Relaxed structures: Ba2LaCu2TlO7

One point defect at a time was put into Ba2LaCu2TlO7: O vacancy (site 1 of 4); O vacancy (site 4 of 4); Cu vacancy. The perfect cell has 26 atoms. Its lattice was held, and the atoms relaxed.

Ba2LaCu2TlO7 (Pmm2), relaxed in PBEsol (VASP):
{"group": "Pmm2", "cell": {"a": 3.881, "b": 12.507, "c": 3.908}, "sites": [["Ba", "2h", 0.5, 0.2045, 0.5029], ["Cu", "2g", 0, 0.3574, 0.0027], ["La", "1d", 0.5, 0.5, 0.5036], ["O", "1c", 0.5, 0, 0.3889], ["O", "2g", 0, 0.1682, 0.985], ["O", "2g", 0, 0.3744, 0.5026], ["O", "2h", 0.5, 0.3753, 0.0046], ["Tl", "1a", 0, 0, 0.0614]]}

A neutral O vacancy (site 1 of 4) in Ba2LaCu2TlO7 (Pmm2), 26-atom cell, relaxed in PBEsol (VASP):
25
Lattice="-3.8809 0 -3.908 3.8809 0 -3.908 0 -12.5072 0" pbc="T T T"
Cu 0 -7.967 -7.786
O 0 -2.153 -7.81
Tl 0 -0.02 -7.558
O 0 -7.718 -5.854
O 0 -10.418 -3.999
O 0 -2.161 -4.016
Cu 0 -7.974 -3.92
O -1.941 -7.811 -3.891
O 1.941 -7.811 -3.891
O -1.944 -4.692 -3.882
O 1.944 -4.692 -3.882
Cu 0 -4.424 -3.874
Tl 0 -0.017 -3.698
O -1.908 -0.026 -2.38
O 1.908 -0.026 -2.38
Ba -1.935 -9.941 -1.951
Ba 1.935 -9.941 -1.951
O 0 -7.811 -1.945
La -1.866 -6.29 -1.94
La 1.866 -6.29 -1.94
O 0 -4.734 -1.942
Ba -1.9 -2.554 -1.94
Ba 1.9 -2.554 -1.94
O 0 -10.432 -0.045
Cu 0 -4.439 -0.007

A neutral O vacancy (site 4 of 4) in Ba2LaCu2TlO7 (Pmm2), 26-atom cell, relaxed in PBEsol (VASP):
25
Lattice="-3.8809 0 -3.908 3.8809 0 -3.908 0 -12.5072 0" pbc="T T T"
Cu -0.024 -8.025 -7.782
Cu -0.024 -4.472 -7.782
Tl 0.103 -12.502 -7.168
Ba 1.954 -9.824 -5.843
O -0.018 -7.822 -5.834
La -1.963 -6.248 -5.829
La 1.914 -6.248 -5.827
O -0.018 -4.674 -5.834
Ba 1.954 -2.672 -5.843
Tl 0.376 -12.502 -4.169
O -0.151 -10.359 -3.864
Cu -0.028 -8.043 -3.881
O -1.968 -7.793 -3.865
O 1.917 -7.818 -3.88
O -1.968 -4.703 -3.865
O 1.917 -4.678 -3.88
Cu -0.028 -4.454 -3.881
O -0.151 -2.138 -3.864
O 1.838 -12.502 -2.53
Ba 1.882 -9.955 -1.92
O -0.028 -7.819 -1.92
O -0.028 -4.677 -1.92
Ba 1.882 -2.541 -1.92
O -0.006 -10.401 -0.033
O -0.006 -2.095 -0.033

A neutral Cu vacancy in Ba2LaCu2TlO7 (Pmm2), 26-atom cell, relaxed in PBEsol (VASP):
25
Lattice="-3.8809 0 -3.908 3.8809 0 -3.908 0 -12.5072 0" pbc="T T T"
Cu 0 -8.081 -7.795
Tl 0 -12.459 -7.61
Ba -1.939 -9.926 -5.836
Ba 1.939 -9.926 -5.836
O 0 -7.85 -5.848
La -1.942 -6.161 -5.844
La 1.942 -6.161 -5.844
O 0 -4.728 -5.721
O 0 -2.025 -4.004
O 0 -10.359 -3.933
Cu 0 -8.075 -3.888
O -1.947 -7.834 -3.881
O 1.947 -7.834 -3.881
O -1.82 -4.734 -3.894
Cu 0 -4.658 -3.899
O 1.82 -4.734 -3.894
Tl 0 -12.479 -3.662
O -1.925 -12.472 -2.379
O 1.925 -12.472 -2.379
O 0 -4.72 -2.078
Ba -1.944 -2.625 -1.973
Ba 1.944 -2.625 -1.973
O 0 -7.851 -1.927
O 0 -1.969 -0.108
O 0 -10.364 -0.014
